Relaxed structures: CdHgZn2S4

In CdHgZn2S4, every S atom was replaced by Se or Te. Each began in the structure of CdHgZn2S4, and the atoms and the lattice relaxed within its symmetry.

CdHgZn2S4 (P-42m), relaxed in HSE06 (our DFT code):
{"group": "P-42m", "cell": {"a": 5.629, "c": 5.724}, "sites": [["Cd", "1a", 0, 0, 0], ["Hg", "1d", 0.5, 0.5, 0], ["S", "4n", 0.2488, 0.2488, 0.7245], ["Zn", "2f", 0, 0.5, 0.5]]}

CdHgZn2S4 (P-42m), relaxed in SOGGA (VASP):
{"group": "P-42m", "cell": {"a": 5.545, "c": 5.66}, "sites": [["Cd", "1a", 0, 0, 0], ["Hg", "1d", 0.5, 0.5, 0], ["S", "4n", 0.2485, 0.2485, 0.7223], ["Zn", "2f", 0, 0.5, 0.5]]}

CdHgZn2S4 (P-42m), relaxed in vdW-DF-cx (SIESTA):
{"group": "P-42m", "cell": {"a": 5.608, "c": 5.755}, "sites": [["Cd", "1a", 0, 0, 0], ["Hg", "1d", 0.5, 0.5, 0], ["S", "4n", 0.2479, 0.2479, 0.7241], ["Zn", "2f", 0, 0.5, 0.5]]}

CdHgZn2Se4 (P-42m), relaxed in HSE06 (our DFT code):
{"group": "P-42m", "cell": {"a": 5.901, "c": 5.981}, "sites": [["Cd", "1a", 0, 0, 0], ["Hg", "1d", 0.5, 0.5, 0], ["Se", "4n", 0.2489, 0.2489, 0.7267], ["Zn", "2f", 0, 0.5, 0.5]]}

CdHgZn2Se4 (P-42m), relaxed in SOGGA (VASP):
{"group": "P-42m", "cell": {"a": 5.818, "c": 5.918}, "sites": [["Cd", "1a", 0, 0, 0], ["Hg", "1d", 0.5, 0.5, 0], ["Se", "4n", 0.2486, 0.2486, 0.7247], ["Zn", "2f", 0, 0.5, 0.5]]}

CdHgZn2Se4 (P-42m), relaxed in vdW-DF-cx (SIESTA):
{"group": "P-42m", "cell": {"a": 5.899, "c": 6.01}, "sites": [["Cd", "1a", 0, 0, 0], ["Hg", "1d", 0.5, 0.5, 0], ["Se", "4n", 0.2483, 0.2483, 0.7263], ["Zn", "2f", 0, 0.5, 0.5]]}

CdHgZn2Te4 (P-42m), relaxed in HSE06 (our DFT code):
{"group": "P-42m", "cell": {"a": 6.335, "c": 6.388}, "sites": [["Cd", "1a", 0, 0, 0], ["Hg", "1d", 0.5, 0.5, 0], ["Te", "4n", 0.2497, 0.2497, 0.7307], ["Zn", "2f", 0, 0.5, 0.5]]}

CdHgZn2Te4 (P-42m), relaxed in SOGGA (VASP):
{"group": "P-42m", "cell": {"a": 6.237, "c": 6.3}, "sites": [["Cd", "1a", 0, 0, 0], ["Hg", "1d", 0.5, 0.5, 0], ["Te", "4n", 0.2494, 0.2494, 0.7291], ["Zn", "2f", 0, 0.5, 0.5]]}

CdHgZn2Te4 (P-42m), relaxed in vdW-DF-cx (SIESTA):
{"group": "P-42m", "cell": {"a": 6.33, "c": 6.4}, "sites": [["Cd", "1a", 0, 0, 0], ["Hg", "1d", 0.5, 0.5, 0], ["Te", "4n", 0.2495, 0.2495, 0.7312], ["Zn", "2f", 0, 0.5, 0.5]]}

CdHgZn2Se4 (P-42m), held on the lattice of CdHgZn2S4, relaxed in HSE06 (our DFT code):
{"group": "P-42m", "cell": {"a": 5.63, "c": 5.724}, "sites": [["Cd", "1a", 0, 0, 0], ["Hg", "1d", 0.5, 0.5, 0], ["Se", "4n", 0.2485, 0.2485, 0.7248], ["Zn", "2f", 0, 0.5, 0.5]]}

CdHgZn2Se4 (P-42m), held on the lattice of CdHgZn2S4, relaxed in SOGGA (VASP):
{"group": "P-42m", "cell": {"a": 5.544, "c": 5.66}, "sites": [["Cd", "1a", 0, 0, 0], ["Hg", "1d", 0.5, 0.5, 0], ["Se", "4n", 0.2482, 0.2482, 0.7229], ["Zn", "2f", 0, 0.5, 0.5]]}

CdHgZn2Se4 (P-42m), held on the lattice of CdHgZn2S4, relaxed in vdW-DF-cx (SIESTA):
{"group": "P-42m", "cell": {"a": 5.609, "c": 5.753}, "sites": [["Cd", "1a", 0, 0, 0], ["Hg", "1d", 0.5, 0.5, 0], ["Se", "4n", 0.2478, 0.2478, 0.7247], ["Zn", "2f", 0, 0.5, 0.5]]}
